Relaxed structures: CuPS

Films of CuPS with (010) faces were cut to different thicknesses. Each has the bulk's composition, and bare surfaces. Indices refer to the conventional cell of the ordered crystal (Pnma). The in-plane lattice was held at the bulk's, and all atoms relaxed.

CuPS (Pnma), relaxed in r2SCAN+rVV10:
{"group": "Pnma", "cell": {"a": 11.045, "b": 3.529, "c": 5.261}, "sites": [["Cu", "4c", 0.16, 0.25, 0.0927], ["P", "4c", 0.0081, 0.25, 0.361], ["S", "4c", 0.1644, 0.75, 0.8135]]}

The (010) surface of CuPS (Pnma), 3.5 Å film, relaxed in r2SCAN:
12
Lattice="5.2816 0 0 0 11.0783 0 0 0 14.7697" pbc="T T F"
S 4.129 1.781 6.23
S 3.794 7.32 6.23
P 4.404 5.417 6.879
P 3.518 10.956 6.879
Cu 3.241 3.577 7.184
Cu 4.682 9.117 7.184
Cu 0.6 1.962 7.586
Cu 2.041 7.501 7.586
P 1.763 0.122 7.89
P 0.878 5.661 7.89
S 1.488 3.758 8.54
S 1.153 9.297 8.54

The (010) surface of CuPS (Pnma), 3.5 Å film, relaxed in PBEsol:
12
Lattice="5.2164 0 0 0 11.0002 0 0 0 14.7697" pbc="T T F"
S 4.063 1.785 6.198
S 3.762 7.285 6.198
P 4.322 5.378 6.905
P 3.502 10.878 6.905
Cu 3.173 3.529 7.2
Cu 4.652 9.029 7.2
Cu 0.565 1.971 7.569
Cu 2.044 7.472 7.569
P 1.714 0.122 7.865
P 0.894 5.622 7.865
S 1.455 3.715 8.571
S 1.154 9.215 8.571

The (010) surface of CuPS (Pnma), 3.5 Å film, relaxed in r2SCAN+rVV10:
12
Lattice="5.2611 0 0 0 11.0461 0 0 0 14.7697" pbc="T T F"
S 4.107 1.78 6.217
S 3.785 7.303 6.217
P 4.382 5.401 6.883
P 3.51 10.924 6.883
Cu 3.219 3.562 7.188
Cu 4.673 9.085 7.188
Cu 0.588 1.961 7.581
Cu 2.043 7.484 7.581
P 1.751 0.122 7.887
P 0.879 5.645 7.887
S 1.476 3.743 8.553
S 1.154 9.266 8.553

The (010) surface of CuPS (Pnma), 5.3 Å film, relaxed in r2SCAN:
18
Lattice="5.2816 0 0 0 11.0783 0 0 0 16.5393" pbc="T T F"
S 4.291 1.66 6.274
S 3.632 7.199 6.274
Cu 3.549 3.55 6.969
Cu 4.374 9.089 6.969
P 4.498 5.522 7.122
P 3.424 11.061 7.122
P 1.566 0.278 8.27
Cu 0.26 2.104 8.27
S 1.723 3.79 8.27
P 1.075 5.818 8.27
Cu 2.381 7.643 8.27
S 0.917 9.329 8.27
P 4.498 5.522 9.417
P 3.424 11.061 9.417
Cu 3.549 3.55 9.57
Cu 4.374 9.089 9.57
S 4.291 1.66 10.265
S 3.632 7.199 10.265

The (010) surface of CuPS (Pnma), 5.3 Å film, relaxed in PBEsol:
18
Lattice="5.2164 0 0 0 11.0002 0 0 0 16.5393" pbc="T T F"
S 4.266 1.643 6.269
S 3.558 7.143 6.269
Cu 3.513 3.505 6.979
Cu 4.311 9.005 6.979
P 4.451 5.473 7.122
P 3.374 10.973 7.122
P 1.516 0.307 8.27
Cu 0.22 2.128 8.27
S 1.713 3.766 8.27
P 1.093 5.807 8.27
Cu 2.388 7.628 8.27
S 0.895 9.266 8.27
P 4.451 5.473 9.417
P 3.374 10.973 9.417
Cu 3.513 3.505 9.56
Cu 4.311 9.005 9.56
S 4.266 1.643 10.27
S 3.558 7.143 10.27

The (010) surface of CuPS (Pnma), 5.3 Å film, relaxed in r2SCAN+rVV10:
18
Lattice="5.2611 0 0 0 11.0461 0 0 0 16.5393" pbc="T T F"
S 4.279 1.653 6.27
S 3.613 7.176 6.27
Cu 3.537 3.536 6.973
Cu 4.355 9.059 6.973
P 4.487 5.504 7.12
P 3.405 11.027 7.12
P 1.552 0.286 8.27
Cu 0.248 2.107 8.27
S 1.718 3.779 8.27
P 1.079 5.809 8.27
Cu 2.383 7.63 8.27
S 0.912 9.302 8.27
P 4.487 5.504 9.42
P 3.405 11.027 9.42
Cu 3.537 3.536 9.567
Cu 4.355 9.059 9.567
S 4.279 1.653 10.269
S 3.613 7.176 10.269

The (010) surface of CuPS (Pnma), 7.1 Å film, relaxed in r2SCAN:
24
Lattice="5.2816 0 0 0 11.0783 0 0 0 18.309" pbc="T T F"
S 4.42 1.635 6.345
S 3.503 7.174 6.345
P 4.639 5.422 6.491
P 3.283 10.961 6.491
Cu 3.478 3.566 6.927
Cu 4.444 9.105 6.927
P 1.959 0.14 8.169
Cu 0.429 1.8 8.244
S 1.673 3.772 8.207
P 0.681 5.679 8.169
Cu 2.211 7.339 8.244
S 0.967 9.311 8.207
S 4.314 1.768 10.102
Cu 3.07 3.739 10.065
P 4.6 5.399 10.14
S 3.608 7.307 10.102
Cu 4.852 9.278 10.065
P 3.322 10.938 10.14
Cu 0.837 1.973 11.382
Cu 1.804 7.512 11.382
P 1.999 0.117 11.818
P 0.642 5.656 11.818
S 1.779 3.904 11.964
S 0.862 9.444 11.964

The (010) surface of CuPS (Pnma), 7.1 Å film, relaxed in PBEsol:
24
Lattice="5.2164 0 0 0 11.0002 0 0 0 18.309" pbc="T T F"
S 4.402 1.628 6.352
S 3.422 7.128 6.352
P 4.586 5.386 6.498
P 3.239 10.886 6.498
Cu 3.463 3.524 6.973
Cu 4.362 9.024 6.973
P 1.934 0.167 8.189
S 1.654 3.744 8.205
P 0.674 5.667 8.189
S 0.955 9.244 8.205
Cu 0.402 1.815 8.27
Cu 2.206 7.315 8.27
Cu 3.01 3.685 10.039
Cu 4.814 9.185 10.039
S 4.262 1.757 10.104
P 4.542 5.333 10.12
S 3.563 7.257 10.104
P 3.282 10.833 10.12
Cu 0.855 1.976 11.336
Cu 1.753 7.477 11.336
P 1.978 0.114 11.811
P 0.63 5.614 11.811
S 1.794 3.872 11.957
S 0.814 9.372 11.957

The (010) surface of CuPS (Pnma), 7.1 Å film, relaxed in r2SCAN+rVV10:
24
Lattice="5.2611 0 0 0 11.0461 0 0 0 18.309" pbc="T T F"
S 4.417 1.628 6.348
S 3.475 7.151 6.348
P 4.625 5.406 6.491
P 3.267 10.93 6.491
Cu 3.47 3.55 6.941
Cu 4.422 9.073 6.941
P 1.954 0.146 8.175
S 1.666 3.761 8.208
P 0.677 5.669 8.175
S 0.964 9.284 8.208
Cu 0.424 1.8 8.255
Cu 2.207 7.323 8.255
S 4.297 1.762 10.101
Cu 3.055 3.723 10.054
P 4.584 5.377 10.134
S 3.595 7.285 10.101
Cu 4.837 9.246 10.054
P 3.307 10.9 10.134
Cu 0.839 1.973 11.368
Cu 1.791 7.496 11.368
P 1.994 0.117 11.818
P 0.637 5.64 11.818
S 1.786 3.895 11.961
S 0.844 9.418 11.961

The (010) surface of CuPS (Pnma), 8.8 Å film, relaxed in r2SCAN:
30
Lattice="5.2816 0 0 0 11.0783 0 0 0 20.0787" pbc="T T F"
S 4.352 1.685 6.402
S 3.571 7.224 6.402
P 4.63 5.452 6.605
P 3.292 10.991 6.605
Cu 3.466 3.623 7.012
Cu 4.456 9.162 7.012
P 1.896 0.177 8.239
S 1.635 3.773 8.249
P 0.745 5.717 8.239
S 1.006 9.312 8.249
Cu 0.421 1.853 8.269
Cu 2.22 7.393 8.269
S 4.24 1.827 10.039
Cu 3.133 3.826 10.039
P 4.634 5.472 10.039
S 3.682 7.366 10.039
Cu 4.789 9.366 10.039
P 3.288 11.011 10.039
P 1.896 0.177 11.84
Cu 0.421 1.853 11.81
S 1.635 3.773 11.83
P 0.745 5.717 11.84
Cu 2.22 7.393 11.81
S 1.006 9.312 11.83
Cu 3.466 3.623 13.067
Cu 4.456 9.162 13.067
P 4.63 5.452 13.473
P 3.292 10.991 13.473
S 4.352 1.685 13.677
S 3.571 7.224 13.677

The (010) surface of CuPS (Pnma), 8.8 Å film, relaxed in PBEsol:
30
Lattice="5.2164 0 0 0 11.0002 0 0 0 20.0787" pbc="T T F"
S 4.297 1.66 6.379
S 3.528 7.16 6.379
P 4.591 5.392 6.639
P 3.234 10.892 6.639
Cu 3.463 3.561 7.087
Cu 4.362 9.061 7.087
P 1.837 0.209 8.255
Cu 0.371 1.884 8.25
S 1.625 3.744 8.272
P 0.771 5.709 8.255
Cu 2.237 7.384 8.25
S 0.983 9.244 8.272
S 4.191 1.823 10.039
Cu 3.097 3.792 10.039
P 4.601 5.428 10.039
S 3.633 7.323 10.039
Cu 4.728 9.292 10.039
P 3.223 10.928 10.039
P 1.837 0.209 11.824
Cu 0.371 1.884 11.828
S 1.625 3.744 11.806
P 0.771 5.709 11.824
Cu 2.237 7.384 11.828
S 0.983 9.244 11.806
Cu 3.463 3.561 12.991
Cu 4.362 9.061 12.991
P 4.591 5.392 13.44
P 3.234 10.892 13.44
S 4.297 1.66 13.7
S 3.528 7.16 13.7

The (010) surface of CuPS (Pnma), 8.8 Å film, relaxed in r2SCAN+rVV10:
30
Lattice="5.2611 0 0 0 11.0461 0 0 0 20.0787" pbc="T T F"
S 4.343 1.677 6.406
S 3.548 7.2 6.406
P 4.616 5.433 6.612
P 3.276 10.956 6.612
Cu 3.46 3.605 7.032
Cu 4.432 9.128 7.032
P 1.885 0.183 8.247
P 0.746 5.706 8.247
Cu 0.413 1.854 8.28
S 1.629 3.761 8.256
Cu 2.217 7.377 8.28
S 1.001 9.284 8.256
S 4.22 1.827 10.039
Cu 3.117 3.817 10.039
P 4.618 5.454 10.039
S 3.672 7.35 10.039
Cu 4.775 9.34 10.039
P 3.274 10.977 10.039
P 1.885 0.183 11.832
Cu 0.413 1.854 11.799
S 1.629 3.761 11.823
P 0.746 5.706 11.832
Cu 2.217 7.377 11.799
S 1.001 9.284 11.823
Cu 3.46 3.605 13.046
Cu 4.432 9.128 13.046
P 4.616 5.433 13.467
P 3.276 10.956 13.467
S 4.343 1.677 13.673
S 3.548 7.2 13.673
